Relaxed structures: Ti2Mo4Si5

In Ti2Mo4Si5, one Si atom in 20 (next to 6 Mo, 3 Si and 1 Ti) was replaced by Al or As. All runs used one cell of 44 atoms, in which the atoms and the lattice relaxed.

Ti2Mo4Si5 (C2/c), relaxed in HSE06:
{"group": "C2/c", "cell": {"a": 9.181, "b": 16.287, "c": 5.008, "beta": 123.04}, "sites": [["Mo", "4e", 0, 0.3076, 0.25], ["Mo", "4e", 0, 0.3077, 0.75], ["Mo", "8f", 0.2491, 0.0639, 0.749], ["Si", "4e", 0, 0, 0.75], ["Si", "8f", 0.0823, 0.4371, 0.5821], ["Si", "8f", 0.2064, 0.2125, 0.7065], ["Ti", "8f", 0.1146, 0.1417, 0.1147]]}

Al substituting for Si (next to 6 Mo, 3 Si and 1 Ti) in Ti2Mo4Si5 (C2/c), 1 in 20, relaxed in r2SCAN:
44
Lattice="7.7325 -0.0046 -5.0321 -7.7334 0.0045 -5.0335 -3.8715 8.1965 -2.5166" pbc="T T T"
Si -3.875 8.185 -11.322
Ti -0.878 2.322 -10.064
Si -2.289 4.719 -10.064
Ti -4.764 5.869 -10.068
Mo -1.94 7.162 -10.056
Mo -3.866 3.142 -8.813
Mo -0.01 5.056 -8.809
Mo -1.924 1.05 -7.576
Si 3.238 1.035 -7.589
Si -5.47 4.684 -7.558
Si -4.493 1.041 -7.508
Ti 0.893 2.323 -7.55
Si -1.588 3.484 -7.543
Si 2.268 4.716 -7.541
Ti -2.988 5.874 -7.55
Mo -5.789 7.082 -7.549
Mo 1.92 7.149 -7.548
Si -8.377 7.163 -7.549
Si -0.648 7.171 -7.549
Si -0.014 0.003 -6.29
Mo 3.858 3.142 -6.288
Mo -3.873 3.179 -6.294
Mo -7.75 5.04 -6.29
Mo -0.004 5.057 -6.29
Si -7.1 7.173 -5.07
Mo -5.832 1.035 -5.035
Al -3.185 1.028 -5.031
Mo 1.924 1.043 -5.031
Si 4.506 1.026 -5.037
Ti -0.846 2.363 -5.036
Si -6.151 3.479 -5.034
Si 1.594 3.487 -5.032
Si -2.284 4.723 -5.034
Ti -4.764 5.871 -5.031
Mo -1.936 7.162 -5.043
Si 0.636 7.172 -4.998
Si -0.014 0.001 -3.776
Mo -3.883 3.181 -3.77
Mo -0.011 5.039 -3.776
Si -3.874 8.182 -3.776
Mo -1.926 1.044 -2.489
Ti 0.888 2.311 -2.515
Si -1.598 3.475 -2.524
Ti -2.975 5.875 -2.515

Al substituting for Si (next to 6 Mo, 3 Si and 1 Ti) in Ti2Mo4Si5 (C2/c), 1 in 20, relaxed in PBEsol (doubtful: it relaxed to a cell whose proportions differ from the given one's by over 8%):
44
Lattice="7.6921 -0.0051 -5.0116 -7.6925 0.005 -5.0122 -3.8516 8.1699 -2.506" pbc="T T T"
Si -3.853 8.157 -11.275
Ti -0.869 2.318 -10.022
Si -2.282 4.703 -10.022
Ti -4.737 5.847 -10.025
Mo -1.926 7.136 -10.011
Mo -3.845 3.13 -8.776
Mo -0.009 5.041 -8.772
Si 3.208 1.035 -7.554
Si -4.482 1.041 -7.481
Mo -1.918 1.048 -7.549
Ti 0.885 2.318 -7.519
Si -1.574 3.473 -7.511
Si -5.436 4.667 -7.526
Si 2.263 4.699 -7.51
Ti -2.978 5.852 -7.518
Si -8.346 7.138 -7.518
Mo -5.764 7.057 -7.518
Si -0.659 7.143 -7.518
Mo 1.904 7.122 -7.518
Si -0.015 0.004 -6.264
Mo 3.838 3.129 -6.263
Mo -3.854 3.165 -6.267
Mo -7.708 5.029 -6.263
Mo -0.004 5.043 -6.264
Mo -5.796 1.035 -5.014
Al -3.155 1.028 -5.009
Mo 1.918 1.043 -5.01
Si 4.495 1.026 -5.016
Ti -0.836 2.359 -5.014
Si -6.124 3.47 -5.013
Si 1.581 3.478 -5.012
Si -2.278 4.707 -5.012
Ti -4.736 5.849 -5.011
Si -7.051 7.145 -5.041
Mo -1.923 7.137 -5.025
Si 0.645 7.144 -4.983
Si -0.015 0.001 -3.76
Mo -3.863 3.168 -3.755
Mo -0.01 5.027 -3.76
Si -3.853 8.154 -3.76
Mo -1.92 1.043 -2.474
Ti 0.88 2.306 -2.505
Si -1.583 3.466 -2.514
Ti -2.962 5.853 -2.505

Al substituting for Si (next to 6 Mo, 3 Si and 1 Ti) in Ti2Mo4Si5 (C2/c), 1 in 20, relaxed in HSE06:
44
Lattice="7.6995 -0.0041 -5.0076 -7.7007 0.0039 -5.0094 -3.8546 8.172 -2.5045" pbc="T T T"
Si -3.858 8.16 -11.267
Ti -0.865 2.312 -10.015
Si -2.271 4.705 -10.015
Ti -4.739 5.855 -10.019
Mo -1.94 7.132 -10.008
Mo -3.85 3.139 -8.771
Mo -0.013 5.035 -8.766
Si -4.472 1.037 -7.476
Si 3.225 1.033 -7.548
Mo -1.907 1.054 -7.541
Ti 0.885 2.31 -7.515
Si -1.59 3.472 -7.506
Si -5.455 4.669 -7.519
Si 2.249 4.699 -7.506
Ti -2.982 5.861 -7.512
Si -8.338 7.145 -7.513
Mo -5.755 7.053 -7.513
Mo 1.92 7.116 -7.51
Si -0.645 7.151 -7.512
Si -0.014 0.004 -6.261
Mo 3.842 3.139 -6.256
Mo -3.857 3.174 -6.263
Mo -7.719 5.021 -6.261
Mo -0.007 5.035 -6.26
Mo -5.817 1.04 -5.012
Al -3.167 1.026 -5.007
Si 4.488 1.023 -5.011
Mo 1.906 1.051 -5.008
Ti -0.833 2.358 -5.012
Si -6.117 3.469 -5.01
Si 1.596 3.479 -5.007
Si -2.27 4.708 -5.009
Ti -4.74 5.856 -5.009
Mo -1.935 7.133 -5.02
Si 0.633 7.15 -4.98
Si -7.071 7.15 -5.04
Si -0.014 0.002 -3.757
Mo -3.865 3.176 -3.751
Mo -0.013 5.019 -3.757
Si -3.858 8.155 -3.758
Mo -1.91 1.05 -2.475
Ti 0.88 2.3 -2.5
Si -1.598 3.465 -2.513
Ti -2.968 5.859 -2.503

As substituting for Si (next to 6 Mo, 3 Si and 1 Ti) in Ti2Mo4Si5 (C2/c), 1 in 20, relaxed in r2SCAN:
44
Lattice="7.722 -0.0012 -5.0426 -7.7218 0.0011 -5.0422 -3.8621 8.1893 -2.521" pbc="T T T"
Ti -0.894 2.324 -10.084
Si -2.276 4.72 -10.081
Ti -4.758 5.87 -10.078
Mo -1.926 7.158 -10.096
Si 0.007 0.004 -8.83
Mo -3.852 3.156 -8.826
Mo -0.004 5.044 -8.823
Si -4.507 1.031 -7.643
Mo -1.927 1.029 -7.579
Ti 0.897 2.327 -7.573
Si -1.582 3.474 -7.565
Si -5.451 4.71 -7.566
Si 2.264 4.712 -7.562
Ti -2.975 5.862 -7.563
Si -8.407 7.116 -7.564
Mo -5.792 7.14 -7.567
Mo 1.928 7.149 -7.562
Si -0.635 7.157 -7.564
Si 3.217 1.032 -7.483
Si 0.006 0.001 -6.306
Mo -3.873 3.156 -6.316
Mo 3.869 3.156 -6.301
Mo -7.725 5.041 -6.301
Mo -0.004 5.04 -6.302
Si -3.857 8.186 -6.3
Si 0.63 7.152 -5.063
Mo -5.775 1.043 -5.044
Mo 1.942 1.039 -5.04
Si 4.505 1.032 -5.042
As -3.187 1.057 -5.041
Ti -0.859 2.35 -5.043
Si -6.143 3.482 -5.04
Si 1.595 3.483 -5.044
Si -2.285 4.716 -5.046
Ti -4.764 5.855 -5.048
Si -7.09 7.154 -5.021
Mo -1.927 7.151 -5.03
Mo -3.875 3.158 -3.769
Mo -0.003 5.035 -3.785
Mo -1.927 1.03 -2.506
Ti 0.896 2.327 -2.512
Si -1.581 3.473 -2.52
Ti -3 5.841 -2.522
Si 0.005 0.001 -1.255

As substituting for Si (next to 6 Mo, 3 Si and 1 Ti) in Ti2Mo4Si5 (C2/c), 1 in 20, relaxed in PBEsol (doubtful: it relaxed to a cell whose proportions differ from the given one's by over 8%):
44
Lattice="7.678 -0.0013 -5.0197 -7.6777 0.0013 -5.0193 -3.8402 8.1675 -2.5096" pbc="T T T"
Mo -1.91 7.135 -10.053
Ti -0.886 2.321 -10.039
Si -2.27 4.706 -10.036
Ti -4.729 5.848 -10.034
Si 0.007 0.004 -8.79
Mo -3.83 3.142 -8.785
Mo -0.003 5.035 -8.784
Si -4.493 1.033 -7.595
Mo -1.92 1.03 -7.541
Si 3.186 1.033 -7.463
Ti 0.889 2.327 -7.537
Si -1.566 3.467 -7.531
Si -5.413 4.698 -7.532
Si 2.258 4.699 -7.526
Ti -2.96 5.844 -7.529
Si -8.375 7.092 -7.53
Mo -5.767 7.119 -7.532
Si -0.645 7.134 -7.529
Mo 1.912 7.128 -7.528
Si 0.007 -0.001 -6.277
Mo -3.85 3.145 -6.286
Mo 3.845 3.142 -6.273
Mo -7.68 5.029 -6.273
Mo -0.004 5.031 -6.273
Si -3.835 8.163 -6.272
Mo -5.732 1.044 -5.021
Mo 1.934 1.038 -5.018
Si 4.491 1.033 -5.02
As -3.155 1.058 -5.018
Ti -0.858 2.349 -5.02
Si -6.114 3.472 -5.017
Si 1.578 3.472 -5.022
Si -2.278 4.704 -5.023
Ti -4.735 5.836 -5.024
Si -7.036 7.132 -5.004
Mo -1.911 7.13 -5.005
Si 0.641 7.131 -5.034
Mo -3.852 3.148 -3.753
Mo -0.002 5.023 -3.768
Mo -1.921 1.03 -2.499
Ti 0.888 2.327 -2.502
Si -1.566 3.463 -2.508
Ti -2.985 5.819 -2.511
Si 0.005 0.002 -1.25

As substituting for Si (next to 6 Mo, 3 Si and 1 Ti) in Ti2Mo4Si5 (C2/c), 1 in 20, relaxed in HSE06:
44
Lattice="7.7015 0.0001 -5.0147 -7.7005 -0.0002 -5.0132 -3.8501 8.1532 -2.5065" pbc="T T T"
Ti -0.887 2.31 -10.027
Si -2.259 4.695 -10.025
Ti -4.738 5.85 -10.02
Mo -1.928 7.117 -10.04
Si 0.006 0.004 -8.779
Mo -3.838 3.146 -8.774
Mo -0.002 5.016 -8.773
Si -4.493 1.028 -7.591
Mo -1.913 1.034 -7.53
Si 3.209 1.03 -7.45
Ti 0.889 2.31 -7.533
Si -1.584 3.462 -7.523
Si -5.444 4.685 -7.522
Si 2.251 4.688 -7.519
Ti -2.975 5.838 -7.522
Si -8.383 7.083 -7.521
Mo -5.762 7.1 -7.526
Si -0.632 7.124 -7.521
Mo 1.934 7.11 -7.519
Si 0.009 0.002 -6.271
Mo -3.857 3.147 -6.277
Mo 3.861 3.147 -6.267
Mo -7.701 5.012 -6.266
Mo -0.002 5.011 -6.266
Si -3.843 8.149 -6.264
As -3.188 1.045 -5.012
Mo 1.929 1.045 -5.011
Si 4.492 1.029 -5.014
Mo -5.769 1.052 -5.014
Ti -0.85 2.334 -5.014
Si -6.115 3.472 -5.012
Si 1.604 3.472 -5.016
Si -2.265 4.693 -5.017
Ti -4.744 5.835 -5.019
Si -7.071 7.12 -4.995
Mo -1.93 7.111 -4.999
Si 0.628 7.119 -5.031
Mo -3.86 3.15 -3.751
Mo -0.001 5.006 -3.763
Mo -1.914 1.034 -2.501
Ti 0.888 2.312 -2.496
Si -1.585 3.462 -2.504
Ti -2.999 5.822 -2.507
Si 0.003 0.003 -1.249
